Hexagonal Ca3Cu7NiSn4 from first principles

The starting structure is that of Ca3Cu8Sn4 (P63mc), with the Cu on one of its sites replaced by Ni.

VASP relaxed the atoms and the lattice in PBE, with PBE PAW potentials (Ca_pv, Ni_pv, Cu, Sn_d), a 520 eV cutoff, Gaussian smearing of 0.1 eV and 4×4×4 k-points along the computed cell's own vectors. The spins are collinear and spin–orbit coupling is left out, so no moment has an orbital part. An atom's moment is the part within a sphere round it, so the atoms' moments needn't add up to the cell's.

Computing times, on virtual CPUs of a shared server
Method | k-points | Work | Runs | Total CPU time
PBE (VASP) | 4×4×4 | 1 cell of 30 atoms, relaxed | 3 | 5.5 h
A total includes any relaxation, mostly from another method's geometry, and further runs for band edges, spin states, other properties or references, whose cells and meshes can differ.

The PBE formation energy is against the pure elements, each relaxed by the same method, and has no fitted corrections. In a test on known compounds, such values lay typically 0.05 eV per atom from measured enthalpies, and over 0.18 in one case of ten. It doesn't show whether the crystal is stable against other compounds.

The crystal is hexagonal, P63mc (No. 186), with a = 9.159 Å, c = 7.681 Å. These and the sites are of the conventional cell, and the computed one has 30 atoms.

Element | Site | Position | Spin moment in PBE (μB)
Ca | 6c | 0.0541, 0.5271, 0.4959 | 0.00
Ni | 2b | 2/3, 1/3, 0.3246 | 0.00
Cu | 6c | 0.1025, 0.2050, 0.4745 | 0.00
Cu | 2a | 0, 0, 0.2229 | 0.00
Cu | 6c | 0.1638, 0.3275, 0.1662 | 0.00
Sn | 2b | 1/3, 2/3, 0.1723 | 0.00
Sn | 6c | 0.3434, 0.1717, 0.2929 | 0.00

Net spin moment of the 30-atom cell: PBE gives 0.00 μB
Formation energy: PBE gives −0.308 eV/atom
Volume: PBE gives 18.60 Å³ per atom

In PBE the state given has no atom with a moment of 0.1 μB or more, and no gap or one of under 0.1 eV. Its spins started with sizes of 1.5 μB on Ni. The crystal was first relaxed from a start with parallel spins, and one other pattern of signs was then tried at that geometry. That ended with much the same moments as the first. An order that wasn't tried may lie lower. The relaxation kept the symmetry of the atoms and their starting spins. Any distortions of under 0.02 Å were then averaged out.